Crystal record: SrLa4Pt4 (I4/m)

The starting structure is a calculated one from the Alexandria database (agm006043610).

We optimised the atoms and lattice with plane-wave r2SCAN in our DFT code, keeping the symmetry. We then ran the hybrid HSE06 (our DFT code) on the result. For comparison we relaxed it with PBEsol (our DFT code) and the machine-learned potential SevenNet-l3i5.

Computing times, on virtual CPUs of a shared AMD EPYC server
Method | k-points | One run
r2SCAN (our DFT code) | 6×6×6 | 96 s on 1 CPU
r2SCAN (VASP) | 6×6×6 | not given
PBEsol (our DFT code) | 6×6×6 | 47 s on 1 CPU
r2SCAN+D3(BJ) (our DFT code) | 6×6×6 | 52 s on 1 CPU
HSE06 (our DFT code) | 6×6×6 | 1.9 min on 12 CPUs
SevenNet-l3i5 | n/a | under 1 s on 1 CPU
One run is the wall time to compute the 9-atom cell from scratch, at fixed geometry with those k-points, plus any analysis of its bands, orbitals and charges, which differs between methods.

HSE06 tends to make a metal's bands too wide and its moments too large, so a GGA is often nearer to measurement. The density of states is a broadened average over interpolated bands, and can be 20% or more from the value at the Fermi level itself.

The crystal is tetragonal (I4/m). Its primitive cell in POSCAR format:
SrLa4Pt4
1.0
-4.8321 4.8321 2.9649
4.8321 -4.8321 2.9649
4.8321 4.8321 -2.9649
Sr La Pt
1 4 4
Direct
0 0 0
0.179 0.3898 0.5688
0.821 0.6102 0.4312
0.6102 0.179 0.7893
0.3898 0.821 0.2107
0.111 0.6931 0.8041
0.889 0.3069 0.1959
0.3069 0.111 0.4178
0.6931 0.889 0.5822

Property | Method and value
Formation energy (eV/atom) | r2SCAN gives −1.106, PBEsol gives −0.920, SevenNet-l3i5 gives −1.049
Volume per atom (Å³) | r2SCAN gives 30.77, PBEsol gives 29.52, SevenNet-l3i5 gives 31.81
Bulk modulus (GPa) | PBEsol gives 54, SevenNet-l3i5 gives 47
Density of states at E_F (states/eV per atom) | r2SCAN gives 0.62, HSE06 gives 0.53, PBEsol gives 0.61
Shear modulus (GPa) | PBEsol gives 21, SevenNet-l3i5 gives 11
Debye temperature from elasticity (K) | PBEsol gives 166, SevenNet-l3i5 gives 124
Highest phonon at Γ (cm⁻¹) | PBEsol gives 127, SevenNet-l3i5 gives 110

It has no band gap in r2SCAN. It has none in HSE06 either.

At 0 K, PBEsol finds no imaginary vibration at the zone centre.